Relaxed structures: InAlAsP

One point defect at a time was put into InAlAsP: As vacancy; Al-on-As antisite; In vacancy. The perfect cell has 32 atoms. Its lattice was held, and the atoms relaxed.

A neutral As vacancy in InAlAsP (Pmm2), 32-atom cell, spin-polarized, relaxed in PBEsol (GPAW):
{"group": "Fmm2", "cell": {"a": 16.268, "b": 16.368, "c": 11.531}, "sites": [["Al", "8c", 0, 0.1172, 0.113], ["Al", "8c", 0, 0.1294, 0.6249], ["Al", "16e", 0.2485, 0.1226, 0.1222], ["As", "4a", 0, 0, 0.7405], ["As", "8b", 0.25, 0.25, 0.2385], ["As", "8c", 0, 0.2408, 0.2402], ["As", "8d", 0.2322, 0, 0.2459], ["In", "8d", 0.0924, 0, 0.3776], ["In", "8d", 0.1324, 0, 0.8733], ["In", "16e", 0.1254, 0.2468, 0.3811], ["P", "16e", 0.1243, 0.1228, 0.5136], ["P", "16e", 0.1257, 0.124, 0.0066]]}

A neutral Al-on-As antisite in InAlAsP (Pmm2), 32-atom cell, spin-polarized, relaxed in PBEsol (GPAW):
{"group": "Fmm2", "cell": {"a": 16.268, "b": 16.368, "c": 11.531}, "sites": [["Al", "4a", 0, 0, 0.2155], ["Al", "8c", 0, 0.1261, 0.6275], ["Al", "8c", 0, 0.1321, 0.1099], ["Al", "16e", 0.2471, 0.124, 0.1216], ["As", "4a", 0, 0, 0.7424], ["As", "8b", 0.25, 0.25, 0.236], ["As", "8c", 0, 0.2492, 0.2423], ["As", "8d", 0.236, 0, 0.2437], ["In", "8d", 0.1085, 0, 0.3945], ["In", "8d", 0.1303, 0, 0.8772], ["In", "16e", 0.1271, 0.2464, 0.3776], ["P", "16e", 0.1251, 0.1262, 0.5176], ["P", "16e", 0.1268, 0.1275, 0.0033]]}

A neutral In vacancy in InAlAsP (Pmm2), 32-atom cell, spin-polarized, relaxed in PBEsol (GPAW):
{"group": "Fmm2", "cell": {"a": 16.268, "b": 16.368, "c": 11.531}, "sites": [["Al", "16e", 0.1206, 0.1226, 0.2416], ["Al", "16e", 0.1227, 0.1243, 0.7487], ["As", "8d", 0.091, 0, 0.3658], ["As", "8d", 0.1352, 0, 0.8701], ["As", "16e", 0.1243, 0.2469, 0.3639], ["In", "4a", 0, 0, 0], ["In", "8b", 0.25, 0.25, 0.006], ["In", "8c", 0, 0.236, 0.5067], ["In", "8d", 0.2303, 0, 0.5051], ["P", "8c", 0, 0.1102, 0.6365], ["P", "8c", 0, 0.1304, 0.1237], ["P", "16e", 0.2485, 0.1238, 0.6377]]}
